HfV2IrO8 (C2/m)

This crystal was derived from HfRu2IrO8 (C2/m; itself made from IrO2 by substitution) by replacing Ru by V.

Structure relaxed by PBE in the program Quantum ESPRESSO. Relaxed separately: the machine-learned potential PET-OMat-S.

Computing times, on virtual CPUs of a shared server
Method | k-points | One run
PBE (Quantum ESPRESSO) | 6×6×7 | 2.2 min on 16 CPUs
TPSS (VASP) | 6×6×7 | not given
PET-OMat-S | n/a | under 1 s on 1 CPU
One run is the wall time to compute the 12-atom cell from scratch, at fixed geometry with those k-points, plus any analysis of its bands, orbitals and charges, which differs between methods.

The density of states is a broadened average over interpolated bands, and can be 20% or more from the value at the Fermi level itself. PBE often misses the gap of magnetic compounds like this one. The spins were started parallel, and another order may lie lower.

Property | Method and value
Formation energy (eV/atom) | PBE gives −2.198
Spin moment per atom (μB) | PBE gives 0.08
Volume per atom (Å³) | PBE gives 10.87, PET-OMat-S gives 11.11
Bulk modulus (GPa) | PET-OMat-S gives 227
Density of states within 0.4 eV of E_F (states/eV per atom) | PBE gives 0.42

It has no band gap in PBE, and the states at the Fermi level are mainly V d.

At 0 K, PET-OMat-S finds no imaginary vibration in a supercell of 24 atoms.

{"space_group": "C2/m (No. 12)", "abc_angstrom": [9.397, 5.871, 4.73], "angles": [90, 90.3, 90], "sites": [["O", "8j", 0.1095, 0.2452, 0.2881], ["O", "4i", 0.3466, 0, 0.181], ["O", "4i", 0.1525, 0, 0.8049], ["V", "4e", 0.25, 0.25, 0], ["Hf", "2d", 0, 0.5, 0.5], ["Ir", "2c", 0, 0, 0.5]]}